Relaxed structures: YScCu

One point defect at a time was put into YScCu: Sc vacancy; Y-on-Sc antisite; Y-on-Cu antisite. The perfect cell has 27 atoms. Its lattice was held, and the atoms relaxed.

YScCu (I4mm), relaxed in PBEsol:
{"group": "I4mm", "cell": {"a": 3.312, "c": 11.749}, "sites": [["Cu", "2a", 0, 0, 0.6606], ["Sc", "2a", 0, 0, 0.2794], ["Y", "2a", 0, 0, 0.0009]]}

A neutral Sc vacancy in YScCu (I4mm), 27-atom cell, relaxed in r2SCAN:
{"group": "I4mm", "cell": {"a": 10.053, "c": 12.022}, "sites": [["Cu", "2a", 0, 0, 0.6864], ["Cu", "8c", 0.192, 0.192, 0.1816], ["Cu", "8d", 0, 0.3294, 0.6841], ["Sc", "8c", 0.1615, 0.1615, 0.562], ["Sc", "8d", 0, 0.3386, 0.0629], ["Y", "2a", 0, 0, 0.1166], ["Y", "8c", 0.1631, 0.1631, 0.845], ["Y", "8d", 0, 0.3199, 0.3331]]}

A neutral Sc vacancy in YScCu (I4mm), 27-atom cell, relaxed in PBEsol:
{"group": "I4mm", "cell": {"a": 9.936, "c": 11.749}, "sites": [["Cu", "2a", 0, 0, 0.6873], ["Cu", "8c", 0.1941, 0.1941, 0.1815], ["Cu", "8d", 0, 0.3258, 0.6836], ["Sc", "8c", 0.1604, 0.1604, 0.5568], ["Sc", "8d", 0, 0.3394, 0.0615], ["Y", "2a", 0, 0, 0.1217], ["Y", "8c", 0.1627, 0.1627, 0.8494], ["Y", "8d", 0, 0.3218, 0.3344]]}

A neutral Y-on-Sc antisite in YScCu (I4mm), 27-atom cell, relaxed in r2SCAN:
{"group": "I4mm", "cell": {"a": 10.053, "c": 12.022}, "sites": [["Cu", "2a", 0, 0, 0.671], ["Cu", "8c", 0.1749, 0.1749, 0.1776], ["Cu", "8d", 0, 0.33, 0.6716], ["Sc", "8c", 0.1654, 0.1654, 0.554], ["Sc", "8d", 0, 0.3366, 0.0584], ["Y", "2a", 0, 0, 0.0564], ["Y", "2a", 0, 0, 0.3293], ["Y", "8c", 0.1659, 0.1659, 0.8272], ["Y", "8d", 0, 0.3342, 0.3301]]}

A neutral Y-on-Sc antisite in YScCu (I4mm), 27-atom cell, relaxed in PBEsol:
{"group": "I4mm", "cell": {"a": 9.936, "c": 11.749}, "sites": [["Cu", "2a", 0, 0, 0.6733], ["Cu", "8c", 0.1755, 0.1755, 0.1769], ["Cu", "8d", 0, 0.3297, 0.6715], ["Sc", "8c", 0.1649, 0.1649, 0.5509], ["Sc", "8d", 0, 0.3364, 0.0554], ["Y", "2a", 0, 0, 0.0523], ["Y", "2a", 0, 0, 0.3304], ["Y", "8c", 0.1662, 0.1662, 0.8311], ["Y", "8d", 0, 0.3342, 0.3331]]}

A neutral Y-on-Cu antisite in YScCu (I4mm), 27-atom cell, relaxed in r2SCAN (doubtful: the result may have an error that comes from the set-up or the analysis):
{"group": "I4mm", "cell": {"a": 10.053, "c": 12.022}, "sites": [["Cu", "8c", 0.152, 0.152, 0.8549], ["Cu", "8d", 0, 0.3139, 0.3289], ["Sc", "2a", 0, 0, 0.7154], ["Sc", "8c", 0.198, 0.198, 0.2097], ["Sc", "8d", 0, 0.3318, 0.7354], ["Y", "2a", 0, 0, 0.0081], ["Y", "2a", 0, 0, 0.2888], ["Y", "8c", 0.1697, 0.1697, 0.488], ["Y", "8d", 0, 0.3328, 0.013]]}

A neutral Y-on-Cu antisite in YScCu (I4mm), 27-atom cell, relaxed in PBEsol (doubtful: the result may have an error that comes from the set-up or the analysis):
{"group": "I4mm", "cell": {"a": 9.936, "c": 11.749}, "sites": [["Cu", "8c", 0.1498, 0.1498, 0.8543], ["Cu", "8d", 0, 0.3198, 0.331], ["Sc", "2a", 0, 0, 0.7101], ["Sc", "8c", 0.1966, 0.1966, 0.2094], ["Sc", "8d", 0, 0.3312, 0.7296], ["Y", "2a", 0, 0, 0.0139], ["Y", "2a", 0, 0, 0.2977], ["Y", "8c", 0.1714, 0.1714, 0.4902], ["Y", "8d", 0, 0.3339, 0.013]]}
